Relaxed structures: WMoS4

In WMoS4, every W atom was replaced by Nb, Ta or Re. Each began in the structure of WMoS4, and the atoms and the lattice relaxed within its symmetry.

ReMoS4 (R3m), unstable to distortion according to a learned potential, relaxed in PBE+D3(BJ) (VASP):
{"group": "R3m", "cell": {"a": 3.154, "c": 35.67}, "sites": [["Mo", "3a", 0, 0, 0.5003], ["Re", "3a", 0, 0, 0.0001], ["S", "3a", 0, 0, 0.2896], ["S", "3a", 0, 0, 0.3768], ["S", "3a", 0, 0, 0.7897], ["S", "3a", 0, 0, 0.8775]]}
